Relaxed structures from a DFT study of interstitial Al in ZnTe (F-43m)

They can include metastable forms and reference structures, such as a clean host or a free molecule. Learned potentials proposed many of the starting structures, and made any amorphous part.

A periodic cell (AlTe27Zn27, charge +3), relaxed in r2SCAN+rVV10:
55
Lattice="9.1221 0 -9.1221 0 9.1221 -9.1221 9.1221 9.1221 0" pbc="T T T"
Te 10.7 10.634 -16.717
Te 13.704 13.656 -16.738
Te 16.721 16.665 -16.725
Zn 12.165 9.086 -15.162
Te 10.649 7.58 -13.675
Te 13.705 10.621 -13.707
Te 10.642 13.671 -13.688
Te 16.735 13.658 -13.705
Te 13.672 16.711 -13.672
Te 7.609 10.634 -13.624
Zn 6.256 6.095 -12.162
Zn 9.163 9.087 -12.158
Zn 12.169 11.995 -12.159
Al 12.16 15.199 -12.162
Te 13.674 7.576 -10.655
Te 16.714 10.633 -10.7
Te 10.654 16.712 -10.653
Te 10.644 4.553 -10.648
Te 7.619 7.625 -10.613
Te 10.622 10.622 -10.621
Te 4.589 10.653 -10.613
Te 7.593 13.657 -10.623
Te 13.685 13.678 -10.642
Zn 9.161 6.087 -9.16
Zn 12.163 9.084 -9.163
Zn 6.099 9.144 -9.103
Zn 9.117 12.16 -9.111
Zn 6.239 2.888 -8.961
Zn 8.946 0.181 -8.945
Zn 3.043 6.095 -8.949
Te 7.603 4.617 -7.602
Te 4.59 7.625 -7.583
Te 10.615 7.622 -7.62
Te 7.603 10.648 -7.6
Te 13.623 10.632 -7.61
Te 10.623 13.66 -7.59
Zn 6.255 0.181 -6.254
Zn 12.168 6.093 -6.255
Zn 8.971 2.894 -6.231
Zn 3.034 3.076 -6.051
Zn 0.03 6.078 -6.051
Zn 9.11 9.141 -6.096
Zn 6.09 12.16 -6.089
Zn 6.046 6.087 -6.044
Te 4.559 4.554 -4.559
Te 7.585 7.623 -4.59
Te 10.615 10.653 -4.589
Zn 3.043 0.181 -3.039
Zn 0.027 3.074 -3.05
Zn 6.054 3.075 -3.03
Zn 3.04 6.069 -3.042
Zn 8.955 6.093 -3.04
Zn 6.043 9.085 -3.043
Zn 3.048 3.075 -0.03
Zn 6.052 6.076 -0.032

A periodic cell (AlTe27Zn27, charge +1), relaxed in r2SCAN+rVV10:
55
Lattice="9.1221 0 -9.1221 0 9.1221 -9.1221 9.1221 9.1221 0" pbc="T T T"
Te 13.705 13.676 -16.782
Te 10.64 10.636 -16.727
Te 16.728 16.723 -16.731
Te 10.645 7.599 -13.677
Te 7.599 10.643 -13.681
Te 13.685 10.587 -13.68
Te 10.588 13.677 -13.662
Al 13.679 13.655 -13.683
Te 16.779 13.672 -13.707
Te 13.679 16.778 -13.69
Zn 9.115 9.123 -12.185
Zn 6.123 6.127 -12.119
Zn 12.09 12.092 -12.086
Te 7.595 13.674 -10.652
Te 10.643 4.567 -10.643
Te 7.618 7.616 -10.627
Te 13.675 7.597 -10.646
Te 4.566 10.642 -10.646
Te 10.596 10.595 -10.598
Te 16.725 10.638 -10.641
Te 13.658 13.673 -10.583
Te 10.637 16.723 -10.638
Zn 9.122 0.006 -9.123
Zn 6.102 3.024 -9.1
Zn 3.01 6.113 -9.082
Zn 9.123 6.071 -9.123
Zn 6.061 9.123 -9.13
Zn 12.187 9.124 -9.114
Zn 9.123 12.196 -9.119
Te 7.603 4.567 -7.603
Te 4.569 7.6 -7.598
Te 10.622 7.622 -7.624
Te 7.646 10.593 -7.645
Te 13.679 10.644 -7.598
Te 10.65 13.676 -7.592
Zn 6.154 12.09 -6.154
Zn 6.108 0.032 -6.108
Zn 3.051 3.05 -6.073
Zn 9.105 3.024 -6.101
Zn 0.035 6.112 -6.111
Zn 6.079 6.081 -6.077
Zn 12.118 6.127 -6.134
Zn 3.018 9.102 -6.104
Zn 9.133 9.123 -6.057
Te 4.562 4.561 -4.562
Te 7.599 7.598 -4.569
Te 10.647 10.646 -4.565
Zn 3.015 0.031 -3.017
Zn 0.022 3.024 -3.021
Zn 6.075 3.048 -3.048
Zn 3.046 6.081 -3.046
Zn 9.086 6.113 -3.01
Zn 6.108 9.097 -3.015
Zn 3.022 3.023 -0.019
Zn 6.114 6.111 -0.039

A periodic cell (AlTe27Zn27, charge -1), relaxed in r2SCAN+rVV10:
55
Lattice="9.1221 0 -9.1221 0 9.1221 -9.1221 9.1221 9.1221 0" pbc="T T T"
Te 13.829 13.702 -16.948
Te 16.756 16.731 -16.754
Te 10.645 10.733 -16.69
Zn 12.159 9.206 -15.176
Zn 12.194 15.133 -15.21
Zn 9.083 12.198 -15.125
Te 16.915 13.685 -13.784
Te 10.656 7.639 -13.681
Te 7.584 10.613 -13.684
Te 13.673 10.74 -13.665
Al 13.627 13.861 -13.704
Te 13.669 16.912 -13.674
Te 10.432 13.719 -13.52
Zn 12.16 6.11 -12.157
Zn 15.195 9.213 -12.151
Zn 6.053 12.126 -12.167
Zn 15.123 15.091 -12.199
Zn 9.062 9.083 -12.149
Zn 12.046 12.209 -12.035
Te 7.53 7.516 -10.682
Te 13.682 7.652 -10.665
Te 10.641 4.578 -10.638
Te 4.533 10.61 -10.639
Te 10.597 10.56 -10.603
Te 16.712 10.722 -10.623
Te 7.58 13.608 -10.639
Te 10.59 16.734 -10.579
Te 13.553 13.679 -10.404
Zn 6.069 9.092 -9.151
Zn 9.121 0.092 -9.093
Zn 9.099 6.099 -9.117
Zn 12.152 9.096 -9.072
Zn 9.119 12.136 -9.101
Zn 6.038 3.058 -9.042
Zn 2.958 6.126 -8.987
Te 7.588 4.581 -7.565
Te 10.654 7.541 -7.561
Te 4.542 7.648 -7.554
Te 7.618 10.565 -7.619
Te 13.679 10.611 -7.579
Te 10.645 13.623 -7.572
Zn 6.175 12.214 -6.175
Zn 3.055 3.015 -6.051
Zn 0.094 6.115 -6.141
Zn 6.065 6.114 -6.054
Zn 9.146 9.099 -6.061
Zn 15.233 9.116 -6.117
Te 4.554 4.559 -4.545
Te 7.565 7.646 -4.528
Te 10.64 10.621 -4.542
Zn 0.036 3.057 -3.062
Zn 12.098 9.117 -2.992
Zn 8.984 6.123 -2.93
Zn 6.163 6.136 -0.134
Zn 3.071 3.064 -0.028

A periodic cell (AlTe27Zn27, atomic moments summing to 0.5 μB), relaxed in r2SCAN+rVV10:
55
Lattice="9.1221 0 -9.1221 0 9.1221 -9.1221 9.1221 9.1221 0" pbc="T T T"
Te 13.753 13.701 -16.846
Te 10.637 10.686 -16.704
Te 16.733 16.735 -16.729
Zn 12.142 9.156 -15.194
Zn 12.155 15.2 -15.189
Te 10.642 7.627 -13.67
Te 7.585 10.64 -13.674
Te 13.676 10.663 -13.667
Te 16.863 13.679 -13.743
Al 13.663 13.756 -13.681
Te 13.664 16.86 -13.675
Te 10.497 13.703 -13.59
Zn 9.079 9.109 -12.159
Zn 15.171 15.166 -12.173
Zn 12.157 6.108 -12.15
Zn 15.208 9.161 -12.132
Zn 12.066 12.162 -12.056
Te 7.562 7.557 -10.662
Te 10.637 4.579 -10.628
Te 13.673 7.635 -10.643
Te 4.551 10.635 -10.637
Te 10.588 10.591 -10.597
Te 16.716 10.685 -10.624
Te 7.58 13.66 -10.636
Te 10.608 16.733 -10.607
Te 13.599 13.681 -10.482
Zn 9.116 0.049 -9.102
Zn 6.066 3.045 -9.066
Zn 9.105 6.095 -9.111
Zn 6.061 9.101 -9.143
Zn 12.16 9.121 -9.084
Zn 9.108 12.179 -9.104
Zn 2.973 6.118 -9.035
Te 7.584 4.583 -7.579
Te 4.542 7.628 -7.577
Te 10.643 7.578 -7.579
Te 7.62 10.583 -7.63
Te 13.671 10.637 -7.58
Te 10.639 13.659 -7.579
Zn 6.167 12.159 -6.155
Zn 6.104 0.028 -6.103
Zn 3.045 3.047 -6.054
Zn 9.085 3.057 -6.056
Zn 0.063 6.121 -6.12
Zn 6.061 6.11 -6.059
Zn 9.135 9.113 -6.059
Te 10.64 10.635 -4.555
Te 4.55 4.572 -4.544
Te 7.574 7.63 -4.543
Zn 2.988 0.028 -2.993
Zn 0.034 3.042 -3.032
Zn 6.061 3.044 -3.037
Zn 9.027 6.125 -2.97
Zn 6.126 6.13 -0.068
Zn 3.045 3.051 -0.015

A periodic cell (AlTe27Zn27, charge +2, atomic moments summing to 0.6 μB), relaxed in r2SCAN+rVV10:
55
Lattice="9.1221 0 -9.1221 0 9.1221 -9.1221 9.1221 9.1221 0" pbc="T T T"
Te 10.634 10.628 -16.734
Te 13.689 13.673 -16.744
Te 16.727 16.722 -16.73
Te 10.648 7.594 -13.677
Te 7.595 10.647 -13.678
Te 13.683 10.625 -13.683
Te 10.628 13.673 -13.679
Al 13.68 13.658 -13.685
Te 16.738 13.672 -13.691
Te 13.681 16.737 -13.686
Zn 9.121 9.126 -12.201
Zn 6.156 6.16 -12.088
Zn 12.072 12.079 -12.069
Te 4.567 10.646 -10.65
Te 7.596 13.674 -10.652
Te 10.647 4.567 -10.649
Te 7.64 7.636 -10.604
Te 13.676 7.593 -10.65
Te 10.596 10.591 -10.596
Te 16.731 10.629 -10.636
Te 13.676 13.672 -10.625
Te 10.637 16.722 -10.639
Zn 6.12 3.007 -9.096
Zn 9.123 6.048 -9.122
Zn 3.003 6.121 -9.088
Zn 6.043 9.126 -9.124
Zn 12.203 9.126 -9.119
Zn 9.123 12.205 -9.12
Zn 9.122 18.239 -9.123
Te 7.598 4.568 -7.596
Te 4.569 7.595 -7.595
Te 10.602 7.638 -7.643
Te 7.647 10.591 -7.648
Te 13.677 10.647 -7.595
Te 10.65 13.675 -7.593
Zn 12.089 6.162 -6.16
Zn 6.173 12.079 -6.173
Zn 6.12 0.031 -6.119
Zn 9.101 3.007 -6.117
Zn 3.052 3.057 -6.07
Zn 0.032 6.121 -6.118
Zn 6.073 6.079 -6.07
Zn 3.005 9.101 -6.116
Zn 9.127 9.127 -6.042
Te 4.562 4.56 -4.561
Te 7.596 7.594 -4.568
Te 10.649 10.648 -4.567
Zn 6.073 3.056 -3.05
Zn 3.052 6.078 -3.051
Zn 3.004 0.03 -3.004
Zn 0.024 3.007 -3.004
Zn 9.091 6.12 -3.004
Zn 6.119 9.098 -3.004
Zn 3.005 3.006 -0.024
Zn 6.121 6.12 -0.035

A periodic cell (AlTe27Zn27, charge +2, atomic moments summing to 0.6 μB), relaxed in r2SCAN+rVV10:
55
Lattice="9.1221 0 -9.1221 0 9.1221 -9.1221 9.1221 9.1221 0" pbc="T T T"
Te 10.655 10.559 -16.776
Te 13.737 13.643 -16.783
Te 16.759 16.663 -16.77
Zn 15.236 18.204 -15.271
Zn 9.151 12.138 -15.225
Zn 12.192 15.156 -15.234
Zn 12.084 8.961 -15.118
Te 7.643 10.576 -13.754
Te 13.73 16.665 -13.753
Te 10.602 7.49 -13.651
Te 13.735 10.556 -13.699
Te 10.692 13.619 -13.742
Te 16.773 13.663 -13.672
Zn 9.13 9.125 -12.175
Zn 12.18 12.135 -12.203
Zn 9.179 15.137 -12.224
Zn 15.198 15.185 -12.184
Te 4.588 10.612 -10.774
Te 10.625 4.541 -10.702
Te 13.731 7.534 -10.688
Te 10.707 10.577 -10.691
Te 16.765 10.575 -10.682
Te 7.654 13.618 -10.712
Te 13.733 13.604 -10.693
Te 10.693 16.654 -10.716
Te 7.574 7.613 -10.63
Zn 12.221 9.066 -9.17
Zn 15.238 12.091 -9.162
Zn 9.234 12.164 -9.229
Zn 12.168 15.103 -9.226
Zn 6.171 15.165 -9.209
Zn 9.146 18.132 -9.213
Zn 9.137 6.06 -9.129
Al 6.044 9.166 -9.096
Te 7.646 4.482 -7.664
Te 10.703 7.537 -7.656
Te 13.719 10.577 -7.659
Te 4.576 7.485 -7.63
Te 7.723 10.61 -7.642
Te 10.69 13.634 -7.634
Zn 4.39 10.624 -7.441
Zn 6.18 5.985 -6.102
Zn 9.221 9.02 -6.098
Zn 12.22 12.105 -6.147
Zn 6.189 12.181 -6.077
Zn 9.139 15.146 -6.146
Te 4.583 4.518 -4.625
Te 7.664 7.528 -4.618
Te 10.681 10.608 -4.618
Zn 6.174 3.042 -3.169
Zn 12.169 9.028 -3.15
Zn 3.102 6.024 -3.065
Zn 6.179 9.011 -3.06
Zn 9.153 12.088 -3.077
Zn 3.029 3.066 -0.108

A periodic cell (AlTe27Zn27, charge -1), relaxed in r2SCAN+rVV10:
55
Lattice="9.1221 0 -9.1221 0 9.1221 -9.1221 9.1221 9.1221 0" pbc="T T T"
Zn 12.106 12.103 -18.058
Zn 18.127 18.174 -18.141
Te 16.489 16.555 -16.943
Te 13.65 13.694 -16.654
Te 10.578 10.543 -16.647
Zn 9.06 6.431 -15.276
Zn 15.285 18.181 -15.312
Zn 9.136 12.187 -15.179
Zn 15.285 12.291 -15.153
Zn 12.182 9.179 -15.12
Te 7.681 10.532 -13.741
Te 13.719 10.756 -13.68
Te 10.645 13.737 -13.672
Te 13.734 16.767 -13.651
Te 10.687 7.652 -13.64
Te 16.839 13.787 -13.624
Zn 6.267 12.092 -12.221
Zn 6.142 6.154 -12.103
Zn 3.097 9.136 -12.095
Zn 9.213 9.174 -12.142
Zn 15.151 9.202 -12.112
Zn 12.187 12.249 -12.139
Zn 9.138 3.086 -11.994
Te 13.449 7.693 -10.878
Te 7.661 13.685 -10.677
Te 7.617 7.725 -10.595
Te 16.695 10.642 -10.579
Te 4.566 10.747 -10.635
Te 10.649 10.753 -10.607
Te 13.719 13.746 -10.604
Te 10.659 16.77 -10.585
Te 10.388 4.529 -10.181
Zn 12.212 9.198 -9.174
Zn 6.094 3.092 -9.069
Zn 3.087 6.147 -9.07
Zn 6.096 9.271 -9.101
Zn 9.172 12.285 -9.055
Zn 9.03 6.314 -8.916
Te 7.627 4.625 -7.564
Te 4.598 7.717 -7.589
Te 13.703 10.645 -7.6
Te 7.651 10.743 -7.555
Te 10.699 7.745 -7.531
Te 10.684 13.786 -7.501
Zn 6.268 6.321 -6.159
Zn 3.142 3.106 -6.028
Zn 12.174 6.159 -6.039
Zn 9.191 9.264 -6.005
Te 5.017 4.506 -4.822
Te 7.665 7.743 -4.497
Te 10.712 10.72 -4.459
Zn 1.821 4.897 -4.165
Zn 9.154 6.154 -3.02
Al 3.645 4.891 -2.477
Zn 5.342 5.473 -0.733

A periodic cell (AlTe27Zn27, charge -1), relaxed in r2SCAN+rVV10:
55
Lattice="9.1221 0 -9.1221 0 9.1221 -9.1221 9.1221 9.1221 0" pbc="T T T"
Te 10.684 10.651 -16.799
Te 13.617 13.687 -16.641
Zn 15.234 12.203 -15.201
Zn 11.978 15.087 -15.127
Te 7.414 10.31 -14.013
Te 16.708 13.843 -13.769
Te 10.738 7.632 -13.663
Te 13.71 10.658 -13.708
Te 10.479 13.522 -13.693
Te 13.461 16.607 -13.551
Zn 6.223 11.994 -12.365
Zn 9.034 9.135 -12.295
Zn 12.131 12.144 -12.185
Zn 12.31 6.204 -12.053
Zn 9.044 15.093 -12.131
Zn 15.152 15.194 -12.119
Te 16.901 10.793 -10.826
Te 7.427 13.598 -10.764
Te 10.723 16.678 -10.782
Te 10.672 4.656 -10.672
Te 7.577 7.61 -10.665
Te 10.53 10.636 -10.731
Te 4.596 10.675 -10.689
Te 13.699 13.576 -10.637
Te 13.824 7.774 -10.479
Zn 9.049 12.255 -9.255
Zn 12.168 15.166 -9.166
Zn 9.095 6.104 -9.116
Zn 6.074 9.154 -9.129
Zn 12.078 9.248 -9.146
Zn 15.21 11.981 -9.101
Al 15.649 9.141 -8.563
Te 8.189 16.052 -8.335
Zn 14.689 6.903 -7.843
Te 7.561 4.512 -7.649
Te 4.563 7.58 -7.645
Te 10.634 7.602 -7.601
Te 7.603 10.685 -7.634
Te 10.637 13.658 -7.638
Te 13.382 10.865 -7.508
Zn 14.626 8.822 -6.287
Zn 9 2.89 -6.154
Zn 6.092 6.094 -6.097
Zn 0.105 6.189 -6.099
Zn 3.078 9.149 -6.126
Zn 9.107 9.158 -6.114
Zn 2.916 3.26 -5.934
Te 7.629 7.6 -4.577
Te 10.63 10.683 -4.59
Te 4.609 4.614 -4.5
Zn 0.08 3.239 -3.232
Zn 6.159 9.197 -3.072
Zn 3.021 0.089 -3.023
Zn 0.138 0.031 -0.157
Zn 3.066 3.104 -0.082

A periodic cell (AlTe27Zn27, charge +1), relaxed in r2SCAN+rVV10:
55
Lattice="9.1221 0 -9.1221 0 9.1221 -9.1221 9.1221 9.1221 0" pbc="T T T"
Te 10.657 10.556 -16.772
Te 13.737 13.651 -16.793
Te 16.764 16.659 -16.778
Zn 15.236 18.189 -15.27
Zn 9.168 12.117 -15.244
Zn 12.2 15.146 -15.247
Te 7.653 10.572 -13.768
Te 13.729 16.653 -13.752
Te 13.721 10.556 -13.699
Te 10.692 13.616 -13.74
Te 16.758 13.67 -13.682
Te 10.594 7.514 -13.648
Zn 12.179 18.151 -12.27
Zn 6.107 6.08 -12.162
Zn 9.1 9.101 -12.151
Zn 12.196 12.119 -12.212
Zn 9.178 15.148 -12.223
Te 4.59 10.632 -10.842
Te 10.625 4.554 -10.688
Te 13.729 7.537 -10.692
Te 10.714 10.57 -10.705
Te 16.769 10.576 -10.695
Te 7.663 13.62 -10.711
Te 13.734 13.602 -10.702
Te 10.696 16.652 -10.702
Te 7.535 7.649 -10.581
Zn 12.223 9.068 -9.166
Zn 9.25 12.147 -9.236
Zn 15.243 12.094 -9.169
Zn 12.172 15.079 -9.215
Zn 6.159 15.163 -9.206
Zn 9.154 18.155 -9.199
Zn 9.114 6.083 -9.149
Al 5.914 9.261 -8.967
Te 7.655 4.476 -7.662
Te 10.707 7.532 -7.657
Te 13.722 10.584 -7.651
Te 4.558 7.39 -7.599
Te 7.789 10.621 -7.641
Te 10.675 13.629 -7.63
Zn 4.447 10.655 -7.506
Zn 6.175 5.95 -6.094
Zn 9.229 9.028 -6.104
Zn 6.193 12.143 -6.103
Zn 12.209 12.107 -6.135
Zn 9.141 15.152 -6.127
Zn 3.007 8.953 -6.045
Te 4.578 4.509 -4.603
Te 7.657 7.53 -4.623
Te 10.675 10.608 -4.6
Zn 6.189 3.03 -3.18
Zn 3.076 6.034 -3.066
Zn 6.156 9.032 -3.076
Zn 9.152 12.117 -3.078
Zn 3.05 3.03 -0.127

A periodic cell (AlTe64Zn64, charge +3), relaxed in r2SCAN+rVV10:
129
Lattice="-12.1628 0 12.1628 0 12.1628 12.1628 -12.1628 12.1628 0" pbc="T T T"
Zn -3.051 3.044 0.019
Zn -5.89 5.892 0.203
Zn -9.127 9.129 0.186
Zn -0.257 0.262 0.256
Zn -3.045 0.011 3.045
Zn -6.065 3.037 3.038
Zn -3.039 6.063 3.038
Zn -0.019 3.044 3.05
Zn -9.121 6.089 3.083
Zn -12.159 9.129 3.081
Zn -6.088 9.123 3.086
Zn -9.128 12.158 3.084
Te -4.564 4.561 4.564
Te -7.606 7.605 4.577
Te -10.644 10.64 4.577
Te -13.688 13.674 4.566
Zn -5.884 0.213 5.883
Zn -0.205 5.891 5.885
Zn -3.038 3.038 6.066
Zn -9.122 3.085 6.086
Zn -12.158 6.098 6.088
Zn -6.086 6.086 6.084
Zn -15.165 9.125 6.088
Zn -9.126 9.127 6.099
Zn -3.087 9.124 6.087
Zn -12.168 12.166 6.085
Zn -6.095 12.159 6.093
Zn -9.127 15.162 6.09
Te -7.607 4.575 7.606
Te -10.644 7.604 7.605
Te -4.577 7.605 7.606
Te -13.673 10.638 7.601
Te -7.606 10.641 7.605
Te -16.705 13.697 7.641
Te -10.641 13.668 7.606
Te -13.7 16.706 7.64
Zn -9.127 0.19 9.126
Zn -12.161 3.086 9.123
Zn -6.087 3.085 9.121
Zn -15.161 6.089 9.125
Zn -9.127 6.102 9.125
Zn -3.083 6.089 9.12
Zn -18.056 9.128 9.118
Zn -12.148 9.128 9.121
Zn -6.101 9.126 9.124
Zn -0.188 9.128 9.126
Zn -9.125 12.149 9.123
Zn -15.163 12.157 9.121
Zn -3.086 12.158 9.127
Zn -12.156 15.166 9.12
Zn -6.09 15.162 9.126
Zn -9.123 18.058 9.12
Te -10.643 4.574 10.643
Te -13.67 7.608 10.638
Te -7.605 7.604 10.644
Te -10.642 10.641 10.641
Te -4.577 10.64 10.643
Te -7.606 13.668 10.64
Te -16.697 10.668 10.672
Te -19.737 13.713 10.672
Te -13.682 13.683 10.65
Te -16.725 16.727 10.652
Te -10.668 16.697 10.669
Te -13.713 19.738 10.67
Zn -9.122 9.128 12.147
Zn -9.125 3.085 12.16
Zn -12.166 6.089 12.164
Zn -6.089 6.097 12.156
Zn -15.163 9.123 12.158
Zn -3.081 9.129 12.158
Zn -18.231 12.182 12.182
Zn -12.153 12.159 12.151
Zn -6.086 12.166 12.166
Zn -15.204 15.208 12.164
Zn -9.12 15.166 12.156
Zn -12.18 18.233 12.18
Te -13.68 4.559 13.681
Te -16.707 7.64 13.703
Te -10.638 7.607 13.669
Te -7.601 10.638 13.672
Te -19.739 10.668 13.716
Te -13.681 10.652 13.68
Te -22.767 13.706 13.709
Te -16.719 13.691 13.691
Te -10.651 13.683 13.681
Te -4.565 13.673 13.688
Te -19.752 16.729 13.684
Te -13.692 16.72 13.691
Te -7.639 16.705 13.701
Te -10.669 19.738 13.713
Te -16.726 19.76 13.686
Te -13.705 22.768 13.706
Zn -9.126 6.089 15.16
Zn -12.158 9.123 15.16
Zn -6.088 9.125 15.163
Zn -15.205 12.167 15.203
Zn -9.122 12.157 15.161
Zn -18.244 15.209 15.207
Zn -12.165 15.209 15.203
Zn -15.207 18.248 15.206
Te -13.703 7.642 16.706
Te -16.727 10.655 16.727
Te -10.672 10.669 16.695
Te -19.757 13.684 16.728
Te -13.692 13.692 16.718
Te -7.642 13.697 16.705
Te -22.775 16.705 16.709
Te -16.722 16.723 16.722
Te -10.653 16.727 16.725
Te -19.74 19.735 16.692
Te -13.687 19.76 16.725
Te -16.711 22.777 16.711
Zn -9.12 9.127 18.055
Zn -12.184 12.183 18.228
Zn -15.208 15.21 18.242
Zn -18.231 18.233 18.229
Te -13.715 10.67 19.738
Te -10.673 13.713 19.737
Te -19.737 16.696 19.737
Te -16.693 19.735 19.74
Te -16.728 13.683 19.756
Te -13.685 16.73 19.752
Te -22.806 19.761 19.76
Te -19.767 22.808 19.767
Al -21.288 21.287 21.289
Te -13.709 13.707 22.766
Te -16.708 16.705 22.776
Te -19.76 19.761 22.806
Te -22.809 22.805 22.808

A periodic cell (AlTe64Zn64, charge +1), relaxed in r2SCAN+rVV10:
129
Lattice="-12.1628 0 12.1628 0 12.1628 12.1628 -12.1628 12.1628 0" pbc="T T T"
Zn -3.044 3.05 0.006
Zn -6.093 6.128 0.045
Zn -0.035 3.078 3.049
Zn -3.084 6.128 3.051
Al -6.306 9.348 3.266
Te -4.538 4.529 4.553
Te -7.636 7.419 4.597
Te -10.671 10.621 4.555
Te -13.679 13.677 4.559
Zn -7.754 10.741 4.715
Zn -6.074 -0.001 6.075
Zn -6.024 5.984 6.127
Zn -9.183 8.988 6.145
Zn -12.176 12.178 6.097
Zn -15.184 15.194 6.089
Zn -9.129 15.217 6.09
Zn -12.143 18.229 6.088
Te -7.609 4.542 7.619
Te -4.541 7.585 7.59
Te -13.679 10.639 7.595
Te -7.59 10.62 7.634
Te -16.72 13.682 7.599
Te -10.635 13.68 7.596
Te -13.672 16.718 7.602
Te -10.707 7.555 7.664
Zn -12.161 3.04 9.122
Zn -15.211 6.09 9.133
Zn -9.115 6.065 9.145
Zn -6.04 9.075 9.144
Zn -15.181 12.178 9.103
Zn -9.136 12.178 9.135
Zn -3.03 12.155 9.135
Zn -18.227 15.205 9.119
Zn -12.156 15.206 9.118
Zn -15.186 18.235 9.123
Zn -9.126 18.229 9.105
Zn -12.16 21.271 9.119
Zn -12.21 9.132 9.168
Zn -6.089 15.243 9.157
Te -7.596 7.595 10.646
Te -16.696 10.636 10.604
Te -10.632 10.635 10.638
Te -4.557 10.634 10.642
Te -19.77 13.7 10.625
Te -13.67 13.684 10.633
Te -7.595 13.673 10.639
Te -16.713 16.723 10.638
Te -10.637 16.718 10.635
Te -13.679 19.757 10.64
Te -10.654 4.562 10.652
Te -13.726 7.608 10.688
Zn -18.175 12.213 12.057
Zn -12.141 12.173 12.14
Zn -15.182 15.212 12.143
Zn -9.126 15.189 12.144
Zn -12.161 18.233 12.146
Zn -9.116 3.057 12.153
Zn -12.175 6.089 12.171
Zn -15.25 9.141 12.21
Zn -9.114 9.122 12.166
Zn -6.078 12.156 12.164
Zn -0.016 12.153 12.15
Zn -18.228 18.242 12.158
Zn -15.2 21.274 12.158
Te -19.782 10.679 13.504
Te -13.721 4.597 13.694
Te -10.636 7.597 13.678
Te -13.645 10.635 13.659
Te -7.597 10.638 13.681
Te -22.853 13.727 13.655
Te -16.7 13.678 13.663
Te -10.638 13.68 13.68
Te -4.555 13.677 13.679
Te -19.759 16.726 13.678
Te -13.678 16.724 13.674
Te -7.593 16.691 13.663
Te -10.628 19.746 13.666
Te -16.72 19.761 13.68
Te -13.684 22.798 13.681
Te -16.846 7.726 13.808
Zn -21.316 12.206 15.094
Zn -15.096 12.213 15.14
Zn -9.165 18.146 15.149
Zn -9.115 6.087 15.201
Zn -12.141 9.123 15.202
Zn -6.079 9.121 15.199
Zn -9.117 12.161 15.198
Zn -3.041 12.161 15.203
Zn -18.201 15.229 15.156
Zn -12.161 15.204 15.185
Zn -6.079 15.186 15.203
Zn -15.2 18.241 15.19
Zn -12.182 21.243 15.163
Te -13.649 7.58 16.715
Te -10.634 10.641 16.723
Te -16.544 10.678 16.745
Te -19.744 13.71 16.705
Te -13.661 13.699 16.732
Te -7.6 13.678 16.724
Te -22.795 16.72 16.719
Te -16.719 16.724 16.717
Te -10.658 16.703 16.732
Te -19.761 19.763 16.719
Te -13.685 19.76 16.717
Te -16.72 22.801 16.72
Zn -9.116 9.121 18.239
Zn -12.145 12.162 18.239
Zn -15.195 15.218 18.236
Zn -9.117 15.193 18.242
Zn -18.241 18.249 18.233
Zn -12.189 18.225 18.234
Zn -15.205 21.286 18.239
Zn -15.109 9.072 18.281
Zn -18.135 12.204 18.276
Te -13.663 10.651 19.778
Te -16.697 13.728 19.812
Te -10.641 13.683 19.766
Te -19.758 16.721 19.755
Te -13.692 16.723 19.777
Te -22.801 19.763 19.762
Te -16.718 19.76 19.758
Te -19.762 22.806 19.759
Zn -9.116 12.164 21.273
Zn -18.242 21.287 21.263
Te -13.686 13.686 22.808
Te -16.732 16.761 22.846
Te -19.754 19.744 22.773
Te -22.817 22.812 22.787
Zn -21.32 21.234 24.234
